Relaxed structures: Al2PAs

Hydrostatic pressure was applied to Al2PAs. The atoms and the lattice relaxed at each pressure.

Al2PAs (R3m), relaxed in revPBE+D3(BJ) (CP2K):
{"group": "R3m", "cell": {"a": 3.895, "c": 19.089}, "sites": [["Al", "3a", 0, 0, 0.5026], ["Al", "3a", 0, 0, 0.9973], ["As", "3a", 0, 0, 0.3754], ["P", "3a", 0, 0, 0.8746]]}

Al2PAs (R3m), at 1.5 GPa, relaxed in PBEsol (VASP):
{"group": "R3m", "cell": {"a": 3.918, "c": 19.199}, "sites": [["Al", "3a", 0, 0, 0.5025], ["Al", "3a", 0, 0, 0.9974], ["As", "3a", 0, 0, 0.3754], ["P", "3a", 0, 0, 0.8746]]}

Al2PAs (R3m), at 1.5 GPa, relaxed in LDA (GPAW):
{"group": "R3m", "cell": {"a": 3.891, "c": 19.066}, "sites": [["Al", "3a", 0, 0, 0.5024], ["Al", "3a", 0, 0, 0.9975], ["As", "3a", 0, 0, 0.3754], ["P", "3a", 0, 0, 0.8746]]}

Al2PAs (R3m), at 1.5 GPa, relaxed in r2SCAN (GPAW):
{"group": "R3m", "cell": {"a": 3.923, "c": 19.225}, "sites": [["Al", "3a", 0, 0, 0.5024], ["Al", "3a", 0, 0, 0.9976], ["As", "3a", 0, 0, 0.3753], ["P", "3a", 0, 0, 0.8747]]}

Al2PAs (R3m), at 1.5 GPa, relaxed in revPBE+D3(BJ) (CP2K):
{"group": "R3m", "cell": {"a": 3.873, "c": 18.981}, "sites": [["Al", "3a", 0, 0, 0.5026], ["Al", "3a", 0, 0, 0.9973], ["As", "3a", 0, 0, 0.3755], ["P", "3a", 0, 0, 0.8746]]}

Al2PAs (R3m), at 3 GPa, relaxed in PBEsol (VASP):
{"group": "R3m", "cell": {"a": 3.895, "c": 19.091}, "sites": [["Al", "3a", 0, 0, 0.5026], ["Al", "3a", 0, 0, 0.9974], ["As", "3a", 0, 0, 0.3755], ["P", "3a", 0, 0, 0.8746]]}

Al2PAs (R3m), at 3 GPa, relaxed in LDA (GPAW):
{"group": "R3m", "cell": {"a": 3.87, "c": 18.963}, "sites": [["Al", "3a", 0, 0, 0.0025], ["Al", "3a", 0, 0, 0.4975], ["As", "3a", 0, 0, 0.6246], ["P", "3a", 0, 0, 0.1254]]}

Al2PAs (R3m), at 3 GPa, relaxed in r2SCAN (GPAW):
{"group": "R3m", "cell": {"a": 3.902, "c": 19.121}, "sites": [["Al", "3a", 0, 0, 0.5024], ["Al", "3a", 0, 0, 0.9976], ["As", "3a", 0, 0, 0.3754], ["P", "3a", 0, 0, 0.8747]]}

Al2PAs (R3m), at 3 GPa, relaxed in revPBE+D3(BJ) (CP2K):
{"group": "R3m", "cell": {"a": 3.852, "c": 18.879}, "sites": [["Al", "3a", 0, 0, 0.5027], ["Al", "3a", 0, 0, 0.9973], ["As", "3a", 0, 0, 0.3755], ["P", "3a", 0, 0, 0.8745]]}

Al2PAs (R3m), at 6 GPa, relaxed in PBEsol (VASP):
{"group": "R3m", "cell": {"a": 3.856, "c": 18.895}, "sites": [["Al", "3a", 0, 0, 0.5026], ["Al", "3a", 0, 0, 0.9973], ["As", "3a", 0, 0, 0.3756], ["P", "3a", 0, 0, 0.8745]]}

Al2PAs (R3m), at 6 GPa, relaxed in LDA (GPAW):
{"group": "R3m", "cell": {"a": 3.832, "c": 18.776}, "sites": [["Al", "3a", 0, 0, 0.0025], ["Al", "3a", 0, 0, 0.4975], ["As", "3a", 0, 0, 0.6245], ["P", "3a", 0, 0, 0.1255]]}

Al2PAs (R3m), at 6 GPa, relaxed in r2SCAN (GPAW):
{"group": "R3m", "cell": {"a": 3.864, "c": 18.932}, "sites": [["Al", "3a", 0, 0, 0.5024], ["Al", "3a", 0, 0, 0.9975], ["As", "3a", 0, 0, 0.3754], ["P", "3a", 0, 0, 0.8746]]}

Al2PAs (R3m), at 6 GPa, relaxed in revPBE+D3(BJ) (CP2K):
{"group": "R3m", "cell": {"a": 3.814, "c": 18.696}, "sites": [["Al", "3a", 0, 0, 0.0028], ["Al", "3a", 0, 0, 0.4973], ["As", "3a", 0, 0, 0.6244], ["P", "3a", 0, 0, 0.1256]]}
